K2RhF6 (Fm-3m)

This crystal was derived from Cs2RhF6 (Fm-3m) by replacing Cs by K.

We optimised the atoms and lattice with plane-wave PBEsol in our DFT code, keeping the symmetry. For comparison we relaxed it with the machine-learned potential SevenNet-0.

Computing times, on virtual CPUs of a shared AMD EPYC server
Method | k-points | One run
PBEsol (our DFT code) | 6×6×6 | 18 s on 1 CPU
r2SCAN (our DFT code) | 6×6×6 | 17 s on 1 CPU
SCAN+rVV10 (VASP) | 6×6×6 | not given
SevenNet-0 | n/a | under 1 s on 1 CPU
PBEsol+DMFT (w2dynamics) | 10×10×10 | not given
One run is the wall time to compute the 9-atom cell from scratch, at fixed geometry with those k-points, plus any analysis of its bands, orbitals and charges, which differs between methods. DMFT's k-points and times are for primitive cells, which can have fewer atoms, and one run covers its bands and all the iterations of its loop.

A machine-learned potential finds that this structure, once disturbed, distorts and gains at least 8 meV per atom. PBEsol often misses the gap of magnetic compounds like this one. Bulk K2RhF6 was computed with parallel spins. At its relaxed geometry under PBEsol, the lower of two antiparallel starts ends within 15 meV per magnetic atom, so the true order is left open. A review of the runs doubts the band gap from r2SCAN (our DFT code), as the run may have ended in a false, metastable or unconverged electronic or spin state.

The crystal is cubic (Fm-3m). Its primitive cell in JSON:
{"lattice_angstrom": [[0.0, 4.1292, 4.1292], [4.1292, 0.0, 4.1292], [4.1292, 4.1292, 0.0]], "species": ["F", "F", "F", "F", "F", "F", "Rh", "K", "K"], "fractional": [[0.7683, 0.2317, 0.2317], [0.2317, 0.7683, 0.7683], [0.2317, 0.7683, 0.2317], [0.7683, 0.2317, 0.7683], [0.2317, 0.2317, 0.7683], [0.7683, 0.7683, 0.2317], [0.0, 0.0, 0.0], [0.25, 0.25, 0.25], [0.75, 0.75, 0.75]]}

At 0 K, PBEsol finds a vibration that is very soft or unstable.

Property | Method and value
Formation energy (eV/atom) | PBEsol gives −2.213, SevenNet-0 gives −2.197
Spin moment per atom (μB) | PBEsol gives 0.11
Volume per atom (Å³) | PBEsol gives 15.65, SevenNet-0 gives 16.57
Bulk modulus (GPa) | PBEsol gives 19, SevenNet-0 gives 16

It has no band gap in PBEsol, and the states at the Fermi level are mainly Rh d and F p. SCAN+rVV10 in the program VASP disagrees on the volume per atom, giving 14.43 Å³. The hybrid HSE06 in our DFT code has no result, as its electronic state failed the program's own checks. The hybrid HSE06 in the program VASP has no result, as it failed a test of convergence. Dynamical mean-field theory (PBEsol+DMFT in w2dynamics; U = 4.5 eV and J = 0.67 eV on Rh d; a static U of 12 eV on F p) describes the paramagnet at 600 K. Such results depend on U and J, and a gap is typically 0.6 eV off. The paramagnet is an insulator, whose states are 79% Rh d just below the gap and 86% just above. It has a gap of about 1.2 eV and unscreened d moments of up to 0.9 μB.

A sample of this composition has been made, with a cell that fits P-3m1 (quoted by Jin et al., 2020).